Crystal record: Mg2MnNb2O8 (C2/c)

The starting structure is Materials Project mp-1046844.

Method
VASP relaxed the atoms and the lattice in PBE+U, with PBE PAW potentials (O, Mg, Mn_pv, Nb_pv), a 520 eV cutoff, Gaussian smearing of 0.05 eV, U = 3.9 eV on Mn d and 4×4×4 k-points along the computed cell's own vectors. r2SCAN was run once at that geometry, with no U, from the same starting spins. The spins are collinear and spin–orbit coupling is left out, so no moment has an orbital part. An atom's moment is the part within a sphere round it, so the atoms' moments needn't add up to the cell's. In a test, such moments on V to Ni lay typically 0.2 to 0.4 μB from measured ordered moments. In a test, a search of spin orders like the one below ended with antiparallel spins for three in four known antiferromagnets, and with parallel ones for seven in eight ferromagnets.

Computing times, on virtual CPUs of a shared Intel Xeon server
Method | k-points | Work | Runs | Total CPU time
PBE+U (VASP) | 4×4×4 | 1 cell of 26 atoms, relaxed | 5 | 4.8 h
r2SCAN (VASP) | 4×4×4 | 1 cell of 26 atoms, fixed geometry | 1 | 1.9 h
A total includes any relaxation, mostly from another method's geometry, and further runs for band edges, spin states, other properties or references, whose cells and meshes can differ.

The PBE+U formation energy is against the pure elements, each relaxed by the same method but with no U on Mn. It includes the fitted corrections of Wang et al. (2021) that the Materials Project uses: −0.687 eV for each O and −1.668 eV for each Mn. In a test on known compounds, such values lay typically 0.05 eV per atom from measured enthalpies, and over 0.18 in one case of ten. It doesn't show whether the crystal is stable against other compounds.

Structure
The crystal is monoclinic (C2/c). Its 26-atom cell in JSON:
{"lattice_angstrom": [[9.7518, -3.0291, 0.0081], [9.7518, 3.0291, 0.0081], [-0.0248, 0.0, 5.2171]], "species": ["O", "O", "O", "O", "O", "O", "O", "O", "O", "O", "O", "O", "O", "O", "O", "O", "Mg", "Mg", "Mg", "Mg", "Mn", "Mn", "Nb", "Nb", "Nb", "Nb"], "fractional": [[0.1804, 0.9665, 0.4256], [0.0335, 0.8196, 0.0744], [0.8196, 0.0335, 0.5744], [0.9665, 0.1804, 0.9256], [0.4355, 0.6859, 0.9074], [0.3141, 0.5645, 0.5926], [0.5645, 0.3141, 0.0926], [0.6859, 0.4355, 0.4074], [0.2953, 0.0826, 0.0433], [0.9174, 0.7047, 0.4567], [0.8371, 0.5471, 0.115], [0.4529, 0.1629, 0.385], [0.1629, 0.4529, 0.885], [0.5471, 0.8371, 0.615], [0.0826, 0.2953, 0.5433], [0.7047, 0.9174, 0.9567], [0.4108, 0.1303, 0.747], [0.8697, 0.5892, 0.753], [0.5892, 0.8697, 0.253], [0.1303, 0.4108, 0.247], [0.6625, 0.3375, 0.75], [0.3375, 0.6625, 0.25], [0.2881, 0.9484, 0.7588], [0.0516, 0.7119, 0.7412], [0.7119, 0.0516, 0.2412], [0.9484, 0.2881, 0.2588]]}

Spin moments in μB, in the same order of atoms:
PBE+U: 0.00 0.00 0.00 0.00 0.00 0.00 0.00 0.00 0.00 0.00 0.00 0.00 0.00 0.00 0.00 0.00 0.00 0.00 0.00 0.00 4.61 −4.61 −0.01 −0.01 0.01 0.01
r2SCAN: −0.01 −0.01 0.01 0.01 0.00 0.00 0.00 0.00 0.00 0.00 0.00 0.00 0.00 0.00 0.00 0.00 0.00 0.00 0.00 0.00 4.51 −4.51 −0.01 −0.01 0.01 0.01

Results
Net spin moment of the 26-atom cell: PBE+U gives 0.00 μB, r2SCAN gives 0.00 μB
Formation energy: PBE+U gives −2.949 eV/atom
Volume: PBE+U gives 11.85 Å³ per atom

In PBE+U the state given has antiparallel spins that cancel, and a gap at the computed k-points. Its spins started with sizes of 5 μB on Mn. The crystal was first relaxed from a start with parallel spins, and one other pattern of signs was then tried at that geometry. That lay 4 meV per atom of Mn below the first state, so it was relaxed in its turn and is the one given. The first had parallel spins, with a net moment of 10.00 μB for this cell. So small a difference leaves the true order open. The relaxation kept the symmetry of the atoms and their starting spins. Any distortions of under 0.02 Å were then averaged out.